Relaxed structures: Ag2MnSiO4

Biaxial strain was applied to Ag2MnSiO4 in the (0001) plane. Positive strain is tensile. Indices refer to the conventional cell of the ordered crystal (P-3m1). The atoms and the rest of the lattice relaxed, so that the only stress is the imposed one.

Ag2MnSiO4 (P-3m1), +1.5% biaxial strain in the (0001) plane, spin-polarized, relaxed in PBE+D3(BJ) (VASP):
{"group": "P-3m1", "cell": {"a": 2.804, "c": 15.399}, "sites": [["Ag", "2d", "1/3", "2/3", 0.2656], ["Mn", "1b", 0, 0, 0.5], ["O", "2d", "1/3", "2/3", 0.0573], ["O", "2d", "1/3", "2/3", 0.4338], ["Si", "1a", 0, 0, 0]]}

Ag2MnSiO4 (P-3m1), +3% biaxial strain in the (0001) plane, spin-polarized, relaxed in PBE+D3(BJ) (VASP):
{"group": "P-3m1", "cell": {"a": 2.845, "c": 15.279}, "sites": [["Ag", "2d", "1/3", "2/3", 0.2657], ["Mn", "1b", 0, 0, 0.5], ["O", "2d", "1/3", "2/3", 0.057], ["O", "2d", "1/3", "2/3", 0.4345], ["Si", "1a", 0, 0, 0]]}

Ag2MnSiO4 (P-3m1), +4.5% biaxial strain in the (0001) plane, spin-polarized, relaxed in PBE+D3(BJ) (VASP):
{"group": "P-3m1", "cell": {"a": 2.887, "c": 15.151}, "sites": [["Ag", "2d", "1/3", "2/3", 0.2658], ["Mn", "1b", 0, 0, 0.5], ["O", "2d", "1/3", "2/3", 0.0567], ["O", "2d", "1/3", "2/3", 0.4352], ["Si", "1a", 0, 0, 0]]}

Ag2MnSiO4 (P-3m1), +4.5% biaxial strain in the (0001) plane, other dimensions held, spin-polarized, relaxed in PBE+D3(BJ) (VASP):
{"group": "P-3m1", "cell": {"a": 2.887, "c": 15.505}, "sites": [["Ag", "2d", "1/3", "2/3", 0.2685], ["Mn", "1b", 0, 0, 0.5], ["O", "2d", "1/3", "2/3", 0.0555], ["O", "2d", "1/3", "2/3", 0.4367], ["Si", "1a", 0, 0, 0]]}
